Relaxed structures: In17BiAs18

A second Bi atom was put on In sites at different distances from the first, in Bi-doped InAs. All runs used one cell of 36 atoms, in which the atoms and the lattice relaxed.

In17BiAs18 (R3m), spin-polarized, relaxed in r2SCAN:
{"group": "R3m", "cell": {"a": 13.008, "c": 21.359}, "sites": [["As", "3a", 0, 0, 0.319], ["As", "3a", 0, 0, 0.6529], ["As", "3a", 0, 0, 0.9772], ["As", "9b", 0.0971, 0.5486, 0.8232], ["As", "9b", 0.1103, 0.5551, 0.4849], ["As", "9b", 0.1109, 0.2219, 0.486], ["As", "18c", 0.0015, 0.3342, 0.6531], ["Bi", "3a", 0, 0, 0.1112], ["In", "3a", 0, 0, 0.4439], ["In", "3a", 0, 0, 0.7778], ["In", "9b", 0.1085, 0.5542, 0.6091], ["In", "9b", 0.1089, 0.5544, 0.947], ["In", "9b", 0.1109, 0.2218, 0.6108], ["In", "18c", 0, 0.3352, 0.1107]]}

In17BiAs18 (R3m), spin-polarized, relaxed in PBEsol:
{"group": "R3m", "cell": {"a": 12.974, "c": 21.219}, "sites": [["As", "3a", 0, 0, 0.3184], ["As", "3a", 0, 0, 0.653], ["As", "3a", 0, 0, 0.9779], ["As", "9b", 0.0967, 0.5483, 0.8225], ["As", "9b", 0.1107, 0.5553, 0.4855], ["As", "9b", 0.1107, 0.2215, 0.4857], ["As", "18c", 0.0013, 0.3337, 0.6528], ["Bi", "3a", 0, 0, 0.1117], ["In", "3a", 0, 0, 0.4434], ["In", "3a", 0, 0, 0.7782], ["In", "9b", 0.1081, 0.554, 0.61], ["In", "9b", 0.109, 0.5545, 0.9469], ["In", "9b", 0.1107, 0.2213, 0.6107], ["In", "18c", 0.0026, 0.3339, 0.444]]}

In8BiAs9 (P1), close pair, relaxed in r2SCAN:
36
Lattice="0.0001 -7.5487 -7.1516 -6.5364 -3.7788 7.1565 -6.5367 3.7792 -7.1566" pbc="T T T"
As -8.72 -5.047 -11.629
As -4.353 -5.047 -11.629
As -6.536 -1.232 -11.632
As -8.58 -2.593 -8.122
As -4.492 -2.593 -8.121
As -10.891 -6.272 -8.016
As -6.536 -6.281 -8.044
As -2.182 -6.273 -8.016
As -6.537 1.26 -7.99
In -8.702 -5.047 -7.133
In -4.371 -5.047 -7.133
In -6.536 -1.251 -7.137
As -6.536 -8.857 -4.489
As -8.726 -5.025 -4.465
As -4.347 -5.025 -4.465
As -6.536 -1.243 -4.484
As -10.905 -1.259 -4.291
As -2.168 -1.259 -4.29
In -6.537 -6.332 -3.702
In -10.915 -6.31 -3.622
In -2.157 -6.31 -3.622
In -8.69 -2.503 -3.591
In -4.383 -2.504 -3.59
In -6.537 1.267 -3.569
As -6.537 -6.456 -1.059
As -8.712 -2.356 -0.95
As -4.362 -2.356 -0.949
In -6.536 -8.853 0.024
Bi -8.726 -5.039 -0.004
Bi -4.347 -5.04 -0.005
In -10.904 -1.229 0.008
In -6.537 -1.211 0.007
In -2.169 -1.229 0.008
In -8.719 -2.496 3.625
In -4.354 -2.496 3.625
In -6.536 -6.321 3.673

In8BiAs9 (P1), close pair, relaxed in PBEsol:
36
Lattice="-0.0005 -7.5199 -7.1095 -6.5156 -3.7646 7.114 -6.5157 3.7641 -7.1144" pbc="T T T"
As -8.69 -5.029 -11.559
As -4.342 -5.029 -11.559
As -6.516 -1.23 -11.56
As -8.552 -2.581 -8.068
As -4.482 -2.582 -8.069
As -6.516 -6.257 -7.991
As -10.856 -6.247 -7.967
As -2.177 -6.247 -7.967
As -6.515 1.26 -7.949
In -8.675 -5.028 -7.089
In -4.357 -5.028 -7.089
In -6.516 -1.238 -7.094
As -6.516 -8.832 -4.46
As -6.516 -1.235 -4.453
As -8.7 -5.01 -4.434
As -4.333 -5.01 -4.434
As -10.866 -1.255 -4.271
As -2.165 -1.254 -4.271
In -6.516 -6.313 -3.687
In -10.882 -6.287 -3.6
In -2.151 -6.286 -3.599
In -8.66 -2.498 -3.573
In -4.371 -2.498 -3.573
In -6.516 1.263 -3.543
As -6.516 -6.431 -1.054
As -8.687 -2.347 -0.943
As -4.344 -2.347 -0.943
In -6.516 -8.818 0.022
Bi -8.699 -5.02 -0.009
Bi -4.334 -5.019 -0.009
In -10.87 -1.223 0.006
In -6.515 -1.21 0.007
In -2.16 -1.222 0.007
In -6.515 -6.296 3.64
In -8.694 -2.487 3.602
In -4.337 -2.486 3.602

In8BiAs9 (Cm), middle pair, relaxed in r2SCAN:
{"group": "Cm", "cell": {"a": 16.189, "b": 13.058, "c": 10.411, "beta": 105.96}, "sites": [["As", "2a", 0.1061, 0.5, 0.0765], ["As", "2a", 0.1507, 0.5, 0.6806], ["As", "2a", 0.263, 0, 0.4068], ["As", "2a", 0.3103, 0, 0.0245], ["As", "2a", 0.4212, 0.5, 0.7453], ["As", "2a", 0.4835, 0.5, 0.3301], ["As", "4b", 0.0951, 0.1682, 0.0693], ["As", "4b", 0.1623, 0.1756, 0.6852], ["As", "4b", 0.2638, 0.3351, 0.4014], ["As", "4b", 0.3183, 0.3316, 0.0157], ["As", "4b", 0.4338, 0.1785, 0.7264], ["As", "4b", 0.4856, 0.1663, 0.3449], ["Bi", "2a", 0.0557, 0, 0.6119], ["Bi", "2a", 0.443, 0, 0.8866], ["In", "2a", 0.1127, 0, 0.218], ["In", "2a", 0.2252, 0.5, 0.9433], ["In", "2a", 0.274, 0.5, 0.5563], ["In", "2a", 0.3871, 0, 0.2838], ["In", "4b", 0.058, 0.3323, 0.6065], ["In", "4b", 0.111, 0.3331, 0.2234], ["In", "4b", 0.2197, 0.1686, 0.9488], ["In", "4b", 0.2807, 0.1701, 0.5535], ["In", "4b", 0.3877, 0.3327, 0.2769], ["In", "4b", 0.4415, 0.3338, 0.8925]]}

In8BiAs9 (Cm), middle pair, relaxed in PBEsol:
{"group": "Cm", "cell": {"a": 16.11, "b": 13.011, "c": 10.365, "beta": 105.86}, "sites": [["As", "2a", 0.1062, 0.5, 0.0766], ["As", "2a", 0.1508, 0.5, 0.6808], ["As", "2a", 0.2629, 0, 0.4065], ["As", "2a", 0.3108, 0, 0.024], ["As", "2a", 0.4215, 0.5, 0.745], ["As", "2a", 0.4833, 0.5, 0.3304], ["As", "4b", 0.0952, 0.1681, 0.0695], ["As", "4b", 0.1619, 0.1755, 0.6854], ["As", "4b", 0.2636, 0.335, 0.4016], ["As", "4b", 0.3183, 0.3317, 0.0159], ["As", "4b", 0.4337, 0.1783, 0.7264], ["As", "4b", 0.4854, 0.1663, 0.3448], ["Bi", "2a", 0.0557, 0, 0.6119], ["Bi", "2a", 0.4433, 0, 0.8864], ["In", "2a", 0.1127, 0, 0.218], ["In", "2a", 0.2255, 0.5, 0.9431], ["In", "2a", 0.2741, 0.5, 0.556], ["In", "2a", 0.3872, 0, 0.2838], ["In", "4b", 0.0581, 0.3325, 0.6062], ["In", "4b", 0.1109, 0.333, 0.2233], ["In", "4b", 0.2199, 0.1686, 0.9487], ["In", "4b", 0.2805, 0.1699, 0.5534], ["In", "4b", 0.3876, 0.3327, 0.2772], ["In", "4b", 0.4418, 0.3336, 0.8926]]}

In8BiAs9 (R3m), far pair, spin-polarized, relaxed in r2SCAN:
{"group": "R3m", "cell": {"a": 13.097, "c": 21.381}, "sites": [["As", "3a", 0, 0, 0.3141], ["As", "3a", 0, 0, 0.6408], ["As", "3a", 0, 0, 0.9857], ["As", "9b", 0.0928, 0.5464, 0.1541], ["As", "9b", 0.0983, 0.5491, 0.4894], ["As", "9b", 0.111, 0.2221, 0.1522], ["As", "18c", 0.0003, 0.3342, 0.9864], ["Bi", "3a", 0, 0, 0.4479], ["Bi", "3a", 0, 0, 0.776], ["In", "3a", 0, 0, 0.111], ["In", "9b", 0.1056, 0.5528, 0.2774], ["In", "9b", 0.1094, 0.5547, 0.6135], ["In", "9b", 0.1097, 0.5549, 0.9436], ["In", "18c", 0.0034, 0.3359, 0.7771]]}

In8BiAs9 (R3m), far pair, spin-polarized, relaxed in PBEsol:
{"group": "R3m", "cell": {"a": 13.048, "c": 21.27}, "sites": [["As", "3a", 0, 0, 0.3081], ["As", "3a", 0, 0, 0.6521], ["As", "3a", 0, 0, 0.9807], ["As", "9b", 0.0935, 0.5467, 0.8211], ["As", "9b", 0.0983, 0.5491, 0.1559], ["As", "9b", 0.1109, 0.2218, 0.8186], ["As", "18c", 0.0006, 0.3345, 0.653], ["Bi", "3a", 0, 0, 0.1147], ["Bi", "3a", 0, 0, 0.443], ["In", "3a", 0, 0, 0.7774], ["In", "9b", 0.1056, 0.5528, 0.9446], ["In", "9b", 0.1094, 0.5547, 0.2801], ["In", "9b", 0.1099, 0.5549, 0.6101], ["In", "18c", 0.0031, 0.3359, 0.4438]]}
